Relaxed structures: ZrCo2BSi

In ZrCo2BSi, one Co atom in 10 was replaced by Zn or Pd. All runs used one cell of 25 atoms, in which the atoms and the lattice relaxed.

ZrCo2BSi (I4mm), relaxed in SOGGA (VASP):
{"group": "I4mm", "cell": {"a": 3.576, "c": 8.973}, "sites": [["B", "2a", 0, 0, 0.6176], ["Co", "4b", 0, 0.5, 0.2317], ["Si", "2a", 0, 0, 0.3783], ["Zr", "2a", 0, 0, 0.0006]]}

Zn substituting for Co in ZrCo2BSi (I4mm), 1 in 10, relaxed in r2SCAN (our DFT code):
25
Lattice="1.7974 5.4225 4.5528 -5.3992 1.8098 4.5528 5.3992 -1.8098 4.5528" pbc="T T T"
Zr 0 0 0.025
Co 1.811 0.016 2.124
Co -0.002 1.811 2.122
Si 0 0 3.416
Zr -1.783 1.763 4.509
Zr 1.788 1.805 4.593
B -3.711 3.622 5.542
B 0.109 3.61 5.542
B 0 0 5.613
B 3.588 -0.009 5.658
B 3.609 3.622 5.658
Zn -1.801 3.616 6.635
Co 1.792 -0.01 6.672
Co -0.008 1.803 6.662
Co 3.598 1.806 6.676
Co 1.8 3.611 6.675
Co -0.013 5.407 6.677
Si 1.793 1.804 7.984
Si 5.404 1.809 7.984
Si -1.792 1.755 8.053
Si -1.81 5.477 8.053
Zr 0.01 3.618 9.146
Zr 3.581 3.66 9.062
Co 1.805 3.62 11.215
Co 0.006 5.432 11.224

Zn substituting for Co in ZrCo2BSi (I4mm), 1 in 10, relaxed in PBEsol (our DFT code):
25
Lattice="1.788 5.3915 4.5425 -5.3704 1.7993 4.5425 5.3704 -1.7993 4.5425" pbc="T T T"
Zr 0 0 0.023
Co 1.803 0.019 2.118
Co -0.005 1.8 2.115
Si 0 0 3.422
Zr -1.775 1.757 4.497
Zr 1.78 1.796 4.58
B -3.691 3.601 5.53
B 0.109 3.59 5.53
B 0 0 5.596
B 3.569 -0.01 5.643
B 3.59 3.602 5.643
Co -0.01 1.795 6.642
Zn -1.791 3.595 6.614
Co 1.78 -0.011 6.651
Co 3.579 1.796 6.657
Co 1.793 3.592 6.658
Co -0.015 5.373 6.66
Si -1.782 1.746 8.046
Si 1.783 1.792 7.975
Si 5.376 1.8 7.975
Si -1.801 5.445 8.046
Zr 3.563 3.634 9.039
Zr 0.008 3.595 9.122
Co 1.798 3.597 11.184
Co 0.008 5.402 11.194

Zn substituting for Co in ZrCo2BSi (I4mm), 1 in 10, relaxed in SOGGA (VASP):
25
Lattice="1.7835 5.3774 4.5373 -5.3561 1.7944 4.5373 5.3561 -1.7944 4.5373" pbc="T T T"
Zr 0 0 0.024
Co 1.799 0.018 2.115
Co -0.004 1.795 2.112
Si 0 0 3.421
Zr -1.77 1.756 4.492
Zr 1.775 1.791 4.575
B -3.678 3.591 5.523
B 0.106 3.58 5.523
B 0 0 5.587
B 3.559 -0.01 5.635
B 3.58 3.593 5.635
Co 1.775 -0.01 6.643
Co -0.011 1.79 6.634
Co 3.57 1.792 6.648
Zn -1.786 3.586 6.61
Co 1.788 3.583 6.649
Co -0.015 5.359 6.652
Si -1.777 1.74 8.04
Si 1.778 1.787 7.967
Si 5.362 1.796 7.967
Si -1.796 5.431 8.04
Zr 3.553 3.622 9.03
Zr 0.008 3.586 9.112
Co 1.794 3.587 11.171
Co 0.009 5.388 11.18

Zn substituting for Co in ZrCo2BSi (I4mm), 1 in 10, relaxed in HSE06 (our DFT code):
25
Lattice="1.7958 5.4192 4.5126 -5.3977 1.8098 4.5126 5.3977 -1.8098 4.5126" pbc="T T T"
Zr 0 0 0.025
Co 1.807 0.011 2.1
Co -0.002 1.81 2.1
Si 0 0 3.362
Zr -1.78 1.744 4.467
Zr 1.771 1.801 4.56
B -3.72 3.624 5.496
B 0.118 3.605 5.496
B 0 0 5.581
B 3.581 -0.009 5.632
B 3.612 3.619 5.632
Co 1.792 -0.012 6.619
Co -0.003 1.799 6.608
Co 3.597 1.805 6.613
Zn -1.801 3.615 6.569
Co 1.797 3.609 6.612
Co -0.011 5.408 6.613
Si 1.796 1.804 7.895
Si 5.398 1.805 7.895
Si -1.79 1.75 7.973
Si -1.812 5.479 7.973
Zr 3.576 3.675 8.979
Zr 0.024 3.619 9.073
Co 1.799 3.62 11.121
Co 0.004 5.431 11.131

Pd substituting for Co in ZrCo2BSi (I4mm), 1 in 10, relaxed in r2SCAN (our DFT code):
25
Lattice="1.8089 5.4448 4.5394 -5.4281 1.8154 4.5394 5.4281 -1.8154 4.5394" pbc="T T T"
Zr 0 0 0.022
Co 1.802 -0.01 2.109
Co -0.01 1.818 2.118
Si 0 0 3.414
Zr -1.795 1.775 4.501
Zr 1.798 1.813 4.57
B 0 0 5.599
B 3.609 0.002 5.627
B -3.744 3.634 5.556
B 0.125 3.626 5.556
B 3.628 3.628 5.627
Co 1.805 0.003 6.645
Co 0.009 1.796 6.642
Pd -1.81 3.63 6.647
Co 0.007 5.455 6.648
Co 3.619 1.815 6.659
Co 1.819 3.627 6.658
Si -1.802 1.743 8.01
Si 1.805 1.813 7.961
Si 5.432 1.817 7.961
Si -1.817 5.517 8.01
Zr 3.604 3.669 9.04
Zr 0.011 3.632 9.109
Co 1.8 3.649 11.181
Co 0.004 5.442 11.184

Pd substituting for Co in ZrCo2BSi (I4mm), 1 in 10, relaxed in PBEsol (our DFT code):
25
Lattice="1.7987 5.4143 4.5292 -5.3973 1.8052 4.5292 5.3973 -1.8052 4.5292" pbc="T T T"
Zr 0 0 0.021
Co 1.792 -0.01 2.1
Co -0.012 1.808 2.112
Si 0 0 3.418
Zr -1.784 1.77 4.492
Zr 1.791 1.804 4.553
B -3.719 3.614 5.547
B 0.12 3.605 5.547
B 0 0 5.582
B 3.589 0.003 5.611
B 3.607 3.607 5.611
Co 1.794 0.003 6.624
Co 0.009 1.786 6.622
Co 3.598 1.805 6.639
Pd -1.799 3.61 6.629
Co 1.811 3.606 6.641
Co 0.007 5.425 6.63
Si -1.792 1.733 8.002
Si 1.795 1.801 7.955
Si 5.401 1.809 7.955
Si -1.807 5.487 8.002
Zr 3.583 3.644 9.021
Zr 0.007 3.61 9.082
Co 1.79 3.628 11.151
Co 0.005 5.411 11.154

Pd substituting for Co in ZrCo2BSi (I4mm), 1 in 10, relaxed in SOGGA (VASP):
25
Lattice="1.7938 5.4004 4.5233 -5.3825 1.8005 4.5233 5.3825 -1.8005 4.5233" pbc="T T T"
Zr 0 0 0.023
Co 1.788 -0.01 2.097
Co -0.012 1.803 2.109
Si 0 0 3.416
Zr -1.779 1.768 4.487
Zr 1.788 1.799 4.547
B -3.704 3.604 5.539
B 0.115 3.596 5.539
B 0 0 5.572
B 3.58 0.003 5.602
B 3.596 3.597 5.602
Co 1.789 0.003 6.614
Co 0.008 1.782 6.613
Co 3.588 1.8 6.629
Pd -1.794 3.6 6.622
Co 1.805 3.597 6.632
Co 0.006 5.41 6.62
Si 1.79 1.795 7.946
Si 5.387 1.804 7.946
Si -1.787 1.728 7.994
Si -1.802 5.473 7.994
Zr 3.573 3.632 9.01
Zr 0.006 3.601 9.07
Co 1.786 3.618 11.136
Co 0.005 5.397 11.138

Pd substituting for Co in ZrCo2BSi (I4mm), 1 in 10, relaxed in HSE06 (our DFT code):
25
Lattice="1.8076 5.4413 4.4931 -5.4242 1.8142 4.4931 5.4242 -1.8142 4.4931" pbc="T T T"
Zr 0 0 0.021
Co 1.803 -0.008 2.085
Co -0.012 1.815 2.095
Si 0 0 3.361
Zr -1.795 1.767 4.451
Zr 1.79 1.813 4.526
B -3.744 3.632 5.514
B 0.128 3.624 5.514
B 0 0 5.564
B 3.603 0.002 5.59
B 3.629 3.625 5.59
Co 1.802 0.005 6.578
Co 0.008 1.799 6.576
Co 3.616 1.814 6.588
Pd -1.808 3.628 6.575
Co 1.82 3.627 6.588
Co 0.005 5.449 6.578
Si -1.8 1.74 7.915
Si 1.806 1.813 7.863
Si 5.426 1.814 7.863
Si -1.817 5.516 7.915
Zr 3.603 3.674 8.944
Zr 0.017 3.628 9.019
Co 1.799 3.643 11.069
Co 0.006 5.436 11.071
